Crystal record: La2CaAl (P4/mmm)

This crystal was built from Sr2CaAl (P4/mmm) by replacing Sr by La.

Our DFT code relaxed the cell in r2SCAN, with our DFT code's soft PAW datasets, plane waves to 500 eV, Gaussian smearing of 0.1 eV. A copy was also relaxed with PBEsol (our DFT code).

Computing times, on virtual CPUs of a shared Intel Xeon server
Method | k-points | One run
r2SCAN (our DFT code) | 9×9×4 | 49 s on 1 CPU
PBEsol (our DFT code) | 9×9×4 | 29 s on 1 CPU
r2SCAN+SOC (our DFT code) | 9×9×4 | 91 s on 1 CPU
OFR2 (VASP) | 9×9×4 | not given
HSE06 (our DFT code) | 7×7×3 | 70 s on 2 CPUs
HISS+SOC (our DFT code) | 7×7×3 | 6.9 min on 6 CPUs
One run is the wall time to compute the 4-atom cell from scratch, at fixed geometry with those k-points, plus any analysis of its bands, orbitals and charges, which differs between methods.

A machine-learned potential finds that this structure, once disturbed, distorts and gains at least 14 meV per atom. Relaxed with PBEsol (VASP) in place of PBEsol (our DFT code), this cell has proportions that differ by 3%, so its geometry is uncertain. The plasma energy is the unscreened one, from the bands' slopes on the Fermi surface, which was sampled on a fine grid of its own, and not on the k-mesh. It is not the plasmon's energy, which is shifted by transitions between bands. Among metals that have been measured, Drude fits to optical data mostly come within 10% of such values for simple and noble metals. They are up to about 40% lower for transition metals and their compounds, and lower still for strongly correlated ones. The mean over directions is a root mean square. The product ρλ of resistivity and mean free path follows from the Fermi surface alone, which was sampled on a fine grid of its own, and not on the k-mesh. It assumes one mean free path λ for all electrons, and gives neither ρ nor λ by itself. The smaller it is, the less resistivity a thin film's or wire's surfaces add. As a guide to real films it is rough: among metals that have been measured, fits to resistivity against thickness match it for some, and are larger for most, at times tenfold. The mean over directions is a harmonic one.

data_La2CaAl
_symmetry_space_group_name_H-M 'P4/mmm'
_symmetry_Int_Tables_number 123
_cell_length_a 3.699
_cell_length_b 3.699
_cell_length_c 10.191
_cell_angle_alpha 90
_cell_angle_beta 90
_cell_angle_gamma 90
loop_
_atom_site_label
_atom_site_fract_x
_atom_site_fract_y
_atom_site_fract_z
Al1 0.5 0.5 0.5
Ca1 0.5 0.5 0
La1 0 0 0.3082

Property | Method and value
Formation energy (eV/atom) | r2SCAN gives −0.151, PBEsol gives −0.113
Volume per atom (Å³) | r2SCAN gives 34.85, PBEsol gives 32.49
Drude plasma energy (mean over directions), in eV | r2SCAN gives 2.66, PBEsol gives 3.31
Resistivity times mean free path, ρλ (mean over directions), in 10⁻¹⁶ Ω m² | r2SCAN gives 18.7, PBEsol gives 14.6

It has no band gap in r2SCAN. It has none in HSE06 or HISS+SOC either. In VASP, PBEsol gives a Drude plasma energy (mean over directions) of 3.19 eV (while in our DFT code it gives 3.31 eV).

At 0 K, PBEsol finds almost no stiffness against one strain.